Relaxed structures: PdTe2

The amount of Mo in strained PdTe2 was varied, by putting it in place of one Pd atom in cells of 27, 18 and 12 atoms. In each cell the atoms and the lattice normal to the strained plane relaxed.

PdTe2 (P-3m1), under -1% of biaxial strain in the (0001) plane, relaxed in PBEsol (VASP):
{"group": "P-3m1", "cell": {"a": 3.998, "c": 5.135}, "sites": [["Pd", "1a", 0, 0, 0], ["Te", "2d", "1/3", "2/3", 0.2686]]}

Mo substituting for Pd in PdTe2 (P-3m1), under -1% of biaxial strain in the (0001) plane, 11.1% Mo, relaxed in PBEsol (VASP):
27
Lattice="-5.9977 3.4492 5.2007 5.9977 3.4492 5.2007 0 6.9392 -5.2266" pbc="T T T"
Te -1.965 5.647 -1.376
Te 1.96 5.647 -1.376
Te -0.003 9.188 -1.283
Te -4.112 9.374 -1.349
Te 4.107 9.374 -1.349
Pd -3.995 6.967 -0.052
Pd 3.99 6.967 -0.052
Mo -0.003 0.549 -0.03
Pd -0.003 6.861 0.043
Pd -2.002 10.38 0.073
Pd 1.997 10.38 0.073
Te -2.023 8.059 1.388
Te 2.018 8.059 1.388
Te -0.003 4.576 1.47
Te -1.98 5.662 3.79
Te 1.975 5.662 3.79
Te -0.003 9.254 3.811
Pd -4.16 6.69 5.126
Pd 4.155 6.69 5.126
Pd -0.003 6.889 5.156
Te -2.109 7.993 6.421
Te 2.104 7.993 6.421
Te -0.003 11.829 6.425
Te -0.003 4.637 6.668
Te -3.995 4.552 6.767
Te 3.99 4.552 6.767
Te -0.003 9.258 8.524

Mo substituting for Pd in PdTe2 (P-3m1), under -1% of biaxial strain in the (0001) plane, 16.7% Mo, relaxed in PBEsol (VASP):
18
Lattice="5.9977 -3.4628 -0.0267 -5.9977 -3.4628 0.0534 0.0735 0.0424 -10.5641" pbc="T T T"
Pd -1.968 -3.372 -10.522
Pd 1.933 -3.204 -10.548
Mo 0.218 -0.233 -10.548
Te -1.828 -5.725 -9.161
Te 1.988 -5.604 -9.19
Te -0.035 -2.254 -8.924
Te 2.034 -1.149 -6.662
Te -0.005 -4.674 -6.618
Te 3.997 -4.587 -6.627
Pd 2.014 -3.429 -5.266
Pd 0.045 -0.018 -5.266
Pd -1.967 -3.459 -5.239
Te -1.896 -5.766 -3.86
Te 2.026 -5.725 -3.905
Te 0.03 -2.306 -3.87
Te -3.977 -4.529 -1.555
Te -0.073 -4.712 -1.317
Te 3.911 -4.494 -1.342

Mo substituting for Pd in PdTe2 (P-3m1), under -1% of biaxial strain in the (0001) plane, 25% Mo, relaxed in PBEsol (VASP):
12
Lattice="-1.988 3.4693 -5.3163 2.0105 -3.4563 -5.3163 -3.9985 -6.9256 0.0162" pbc="T T T"
Te -1.995 -8.121 -6.746
Te -4.015 -4.614 -6.745
Te 0.03 -4.618 -6.682
Te -1.977 -1.158 -6.661
Pd -3.975 -6.927 -5.295
Mo -5.974 -3.465 -5.295
Pd -1.973 -3.465 -5.302
Pd -3.976 -0.005 -5.303
Te -1.973 -5.773 -3.945
Te -3.979 -2.316 -3.924
Te 0.067 -2.313 -3.859
Te -1.96 1.189 -3.861
